Orthorhombic TiV2TaSi4 from first principles

This crystal was built from TiW2TaSi4 (Pmm2; itself made from TiSi by substitution) by replacing W by V.

We optimised the atoms and lattice with plane-wave r2SCAN in our DFT code, keeping the symmetry. For comparison we relaxed it with PBEsol (our DFT code).

Computing times, on virtual CPUs of a shared AMD EPYC server
Method | k-points | One run
r2SCAN (our DFT code) | 12×5×7 | 2 min on 1 CPU
r2SCAN (VASP) | 12×5×7 | not given
PBEsol (our DFT code) | 12×5×7 | 71 s on 1 CPU
MS2 (VASP) | 12×5×7 | not given
HSE06 (our DFT code) | 10×4×6 | 6 min on 4 CPUs
One run is the wall time to compute the 8-atom cell from scratch, at fixed geometry with those k-points, plus any analysis of its bands, orbitals and charges, which differs between methods.

The resistivity is only the part that phonons cause in a perfect, ordered crystal, by the Boltzmann equation with harmonic phonons and no thermal expansion. In tests, half of 74 compounds measured 1.1 to 2 times r2SCAN's value, or 1.2 to 2.1 times PBEsol's, in part from their defects. A quarter measured more, carbides often several times as much, and a few about a third less than was computed. Spin-orbit coupling is left out, and can matter with Ta: in tests with Ta, W, Re, Ir and Pt, leaving it out put the resistivity 4 to 36% low. The mean over directions is the inverse of the mean conductivity, and is near a polycrystal's value.

Formation energy (eV/atom): r2SCAN gives −0.334, PBEsol gives −0.429
Volume per atom (Å³): r2SCAN gives 14.15, PBEsol gives 13.98
Resistivity from phonons at 300 K (mean over directions), in μΩ cm: PBEsol gives 18.9
Bulk modulus (GPa): PBEsol gives 176

It has no band gap in r2SCAN. It has none in HSE06 either. VdW-DF2 in the program VASP disagrees on the formation energy, giving −0.046 eV/atom.

At 0 K, PBEsol finds no imaginary vibration in a supercell of 96 atoms.

data_TiV2TaSi4
_symmetry_space_group_name_H-M 'Pmm2'
_symmetry_Int_Tables_number 25
_cell_length_a 2.947
_cell_length_b 7.996
_cell_length_c 4.803
_cell_angle_alpha 90
_cell_angle_beta 90
_cell_angle_gamma 90
loop_
_atom_site_label
_atom_site_fract_x
_atom_site_fract_y
_atom_site_fract_z
Si1 0 0.2375 0.6334
Si2 0.5 0.2379 0.1228
Ti1 0 0.5 0.974
Ta1 0.5 0.5 0.4719
V1 0.5 0 0.4722
V2 0 0 0.9754